Relaxed structures: Sr2Cd2P3

In Sr2Cd2P3, a fraction x of the Sr atoms was replaced by Ca. Every composition used one cell of 14 atoms with 4 of these sites, and the atoms and the lattice relaxed.

Sr2Cd2P3 (C2/m), relaxed in HSE06 (VASP):
{"group": "C2/m", "cell": {"a": 16.248, "b": 4.35, "c": 12.09, "beta": 126.54}, "sites": [["Cd", "4i", 0.0439, 0.5, 0.8146], ["Cd", "4i", 0.0935, 0, 0.1576], ["P", "4i", 0.071, 0.5, 0.6104], ["P", "4i", 0.1229, 0, 0.9674], ["P", "4i", 0.1563, 0.5, 0.3085], ["Sr", "4i", 0.1111, 0, 0.4582], ["Sr", "4i", 0.229, 0, 0.8292]]}

Sr2Cd2P3 (C2/m), relaxed in PBEsol (VASP):
{"group": "C2/m", "cell": {"a": 16.036, "b": 4.309, "c": 11.969, "beta": 126.72}, "sites": [["Cd", "4i", 0.0453, 0.5, 0.8142], ["Cd", "4i", 0.0929, 0, 0.1572], ["P", "4i", 0.0728, 0.5, 0.6113], ["P", "4i", 0.1237, 0, 0.9678], ["P", "4i", 0.157, 0.5, 0.3098], ["Sr", "4i", 0.1092, 0, 0.4553], ["Sr", "4i", 0.2295, 0, 0.8291]]}

Sr2Cd2P3 (C2/m), relaxed in r2SCAN (VASP):
{"group": "C2/m", "cell": {"a": 16.264, "b": 4.355, "c": 12.105, "beta": 126.64}, "sites": [["Cd", "4i", 0.0443, 0.5, 0.8145], ["Cd", "4i", 0.0937, 0, 0.1573], ["P", "4i", 0.0712, 0.5, 0.6105], ["P", "4i", 0.1227, 0, 0.9672], ["P", "4i", 0.1561, 0.5, 0.3081], ["Sr", "4i", 0.1106, 0, 0.4572], ["Sr", "4i", 0.2291, 0, 0.8292]]}

Sr3CaCd4P6 (Cm), relaxed in PBEsol (VASP):
{"group": "Cm", "cell": {"a": 15.905, "b": 4.275, "c": 11.851, "beta": 126.3}, "sites": [["Ca", "2a", 0.387, 0.5, 0.5406], ["Cd", "2a", 0.045, 0.5, 0.8119], ["Cd", "2a", 0.0941, 0, 0.1597], ["Cd", "2a", 0.4087, 0.5, 0.8392], ["Cd", "2a", 0.4548, 0, 0.188], ["P", "2a", 0.0727, 0.5, 0.6123], ["P", "2a", 0.1249, 0, 0.9693], ["P", "2a", 0.1597, 0.5, 0.3154], ["P", "2a", 0.3421, 0, 0.6816], ["P", "2a", 0.3778, 0.5, 0.0318], ["P", "2a", 0.4241, 0, 0.3932], ["Sr", "2a", 0.1084, 0, 0.4563], ["Sr", "2a", 0.2304, 0, 0.8286], ["Sr", "2a", 0.2704, 0.5, 0.1722]]}

Sr3CaCd4P6 (Cm), relaxed in r2SCAN (VASP):
{"group": "Cm", "cell": {"a": 16.127, "b": 4.319, "c": 11.984, "beta": 126.19}, "sites": [["Ca", "2a", 0.3844, 0.5, 0.5379], ["Cd", "2a", 0.0443, 0.5, 0.8116], ["Cd", "2a", 0.0947, 0, 0.1596], ["Cd", "2a", 0.4085, 0.5, 0.8397], ["Cd", "2a", 0.4556, 0, 0.1879], ["P", "2a", 0.0713, 0.5, 0.6116], ["P", "2a", 0.1239, 0, 0.9685], ["P", "2a", 0.1585, 0.5, 0.3133], ["P", "2a", 0.3434, 0, 0.6838], ["P", "2a", 0.3788, 0.5, 0.0327], ["P", "2a", 0.4257, 0, 0.3943], ["Sr", "2a", 0.1101, 0, 0.4584], ["Sr", "2a", 0.2301, 0, 0.8288], ["Sr", "2a", 0.2708, 0.5, 0.172]]}

SrCaCd2P3 (Cm), relaxed in PBEsol (VASP):
{"group": "Cm", "cell": {"a": 15.744, "b": 4.263, "c": 11.785, "beta": 126.66}, "sites": [["Ca", "2a", 0.2296, 0, 0.8287], ["Ca", "2a", 0.3878, 0.5, 0.5433], ["Cd", "2a", 0.0471, 0.5, 0.8134], ["Cd", "2a", 0.0921, 0, 0.156], ["Cd", "2a", 0.4057, 0.5, 0.8372], ["Cd", "2a", 0.4518, 0, 0.1843], ["P", "2a", 0.08, 0.5, 0.6197], ["P", "2a", 0.1283, 0, 0.9688], ["P", "2a", 0.1586, 0.5, 0.3135], ["P", "2a", 0.341, 0, 0.6824], ["P", "2a", 0.3713, 0.5, 0.0243], ["P", "2a", 0.4273, 0, 0.398], ["Sr", "2a", 0.1082, 0, 0.4567], ["Sr", "2a", 0.2713, 0.5, 0.1737]]}

SrCaCd2P3 (Cm), relaxed in r2SCAN (VASP):
{"group": "Cm", "cell": {"a": 15.973, "b": 4.306, "c": 11.916, "beta": 126.55}, "sites": [["Ca", "2a", 0.1148, 0, 0.4596], ["Ca", "2a", 0.2708, 0.5, 0.1708], ["Cd", "2a", 0.047, 0.5, 0.8157], ["Cd", "2a", 0.095, 0, 0.1628], ["Cd", "2a", 0.407, 0.5, 0.8441], ["Cd", "2a", 0.4538, 0, 0.1866], ["P", "2a", 0.0711, 0.5, 0.6009], ["P", "2a", 0.1275, 0, 0.9748], ["P", "2a", 0.1578, 0.5, 0.3155], ["P", "2a", 0.3425, 0, 0.6887], ["P", "2a", 0.3727, 0.5, 0.032], ["P", "2a", 0.4218, 0, 0.3808], ["Sr", "2a", 0.2283, 0, 0.8267], ["Sr", "2a", 0.3899, 0.5, 0.5408]]}

SrCa3Cd4P6 (Cm), relaxed in PBEsol (VASP):
{"group": "Cm", "cell": {"a": 15.551, "b": 4.251, "c": 11.712, "beta": 126.96}, "sites": [["Ca", "2a", 0.2292, 0, 0.827], ["Ca", "2a", 0.2711, 0.5, 0.1741], ["Ca", "2a", 0.3887, 0.5, 0.5428], ["Cd", "2a", 0.0504, 0.5, 0.8177], ["Cd", "2a", 0.0949, 0, 0.1579], ["Cd", "2a", 0.4076, 0.5, 0.8407], ["Cd", "2a", 0.4491, 0, 0.1824], ["P", "2a", 0.0763, 0.5, 0.6153], ["P", "2a", 0.1358, 0, 0.9769], ["P", "2a", 0.1606, 0.5, 0.3129], ["P", "2a", 0.3417, 0, 0.6844], ["P", "2a", 0.3676, 0.5, 0.0246], ["P", "2a", 0.4206, 0, 0.3899], ["Sr", "2a", 0.1065, 0, 0.4535]]}

SrCa3Cd4P6 (Cm), relaxed in r2SCAN (VASP):
{"group": "Cm", "cell": {"a": 15.789, "b": 4.292, "c": 11.837, "beta": 126.85}, "sites": [["Ca", "2a", 0.2289, 0, 0.828], ["Ca", "2a", 0.2713, 0.5, 0.1731], ["Ca", "2a", 0.3861, 0.5, 0.5396], ["Cd", "2a", 0.0491, 0.5, 0.8172], ["Cd", "2a", 0.096, 0, 0.1582], ["Cd", "2a", 0.4067, 0.5, 0.8408], ["Cd", "2a", 0.4505, 0, 0.1827], ["P", "2a", 0.0745, 0.5, 0.6147], ["P", "2a", 0.1342, 0, 0.9756], ["P", "2a", 0.1596, 0.5, 0.3107], ["P", "2a", 0.3428, 0, 0.6866], ["P", "2a", 0.3691, 0.5, 0.0259], ["P", "2a", 0.4226, 0, 0.3908], ["Sr", "2a", 0.1085, 0, 0.4561]]}

Ca2Cd2P3 (C2/m), relaxed in PBEsol (VASP):
{"group": "C2/m", "cell": {"a": 15.418, "b": 4.213, "c": 11.578, "beta": 126.49}, "sites": [["Ca", "4i", 0.1108, 0, 0.458], ["Ca", "4i", 0.2299, 0, 0.8257], ["Cd", "4i", 0.0504, 0.5, 0.8141], ["Cd", "4i", 0.0928, 0, 0.161], ["P", "4i", 0.0795, 0.5, 0.6105], ["P", "4i", 0.1337, 0, 0.9765], ["P", "4i", 0.161, 0.5, 0.3212]]}

Ca2Cd2P3 (C2/m), relaxed in r2SCAN (VASP):
{"group": "C2/m", "cell": {"a": 15.647, "b": 4.253, "c": 11.702, "beta": 126.33}, "sites": [["Ca", "4i", 0.114, 0, 0.4615], ["Ca", "4i", 0.2298, 0, 0.8267], ["Cd", "4i", 0.0495, 0.5, 0.8135], ["Cd", "4i", 0.093, 0, 0.1605], ["P", "4i", 0.0777, 0.5, 0.6097], ["P", "4i", 0.1322, 0, 0.9752], ["P", "4i", 0.1594, 0.5, 0.3184]]}
